Relaxed structures: Zn2InPN4

In Zn2InPN4, a fraction x of the Zn atoms was replaced by Cd. Every composition used one cell of 16 atoms with 4 of these sites, and the atoms and the lattice relaxed.

Zn3CdIn2P2N8 (P1), relaxed in PBEsol:
16
Lattice="6.4082 -0.0062 -0.01 -0.0054 5.6049 0.009 -0.0082 0.0085 5.2911" pbc="T T T"
P 6.384 1.795 0.008
In 3.245 1.947 0.004
N 6.277 3.369 0.504
N 5.069 0.943 0.61
N 1.355 1.136 0.656
N 3.315 3.819 0.987
Zn 4.792 0.934 2.644
In 6.362 3.616 2.643
P 3.218 3.797 2.624
Zn 1.617 0.989 2.66
N 3.212 2.198 3.148
N 1.836 4.614 3.089
N 4.535 4.618 3.261
N 6.398 1.702 3.633
Cd 1.563 4.689 5.282
Zn 4.803 4.669 5.272

ZnCdInPN4 (Pc), relaxed in PBEsol:
{"group": "Pc", "cell": {"a": 5.362, "b": 5.713, "c": 8.352, "beta": 129.65}, "sites": [["Cd", "2a", 0.248, 0.1623, 0.746], ["In", "2a", 0.5005, 0.3551, 0.5008], ["N", "2a", 0.0853, 0.2008, 0.2108], ["N", "2a", 0.3251, 0.3185, 0.017], ["N", "2a", 0.7044, 0.1697, 0.7895], ["N", "2a", 0.8819, 0.4009, 0.4832], ["P", "2a", 0.0006, 0.3245, 0], ["Zn", "2a", 0.7527, 0.1747, 0.2526]]}

ZnCd3In2P2N8 (P1), relaxed in PBEsol:
16
Lattice="6.4482 -0.006 0.0077 -0.0051 5.8445 0.016 0.0063 0.0151 5.4303" pbc="T T T"
P 6.425 1.9 0.032
In 3.264 2.078 0.009
N 1.374 1.134 0.52
N 6.427 3.448 0.603
N 5.096 1.12 0.7
N 3.234 3.895 1.068
Cd 1.648 0.988 2.738
Zn 4.824 1.011 2.73
In 6.401 3.728 2.734
P 3.245 3.933 2.705
N 1.848 4.676 3.24
N 4.574 4.855 3.203
N 3.348 2.367 3.299
N 6.334 1.862 3.799
Cd 1.586 4.88 5.437
Cd 4.859 4.929 5.415

Cd2InPN4 (Pmn21), relaxed in PBEsol:
{"group": "Pmn2_1", "cell": {"a": 6.457, "b": 5.972, "c": 5.501}, "sites": [["Cd", "4b", 0.2454, 0.8343, 0.9993], ["In", "2a", 0, 0.6374, 0.4999], ["N", "2a", 0, 0.3337, 0.6995], ["N", "2a", 0, 0.5869, 0.1126], ["N", "4b", 0.2121, 0.1923, 0.0957], ["P", "2a", 0, 0.3291, 0.9994]]}
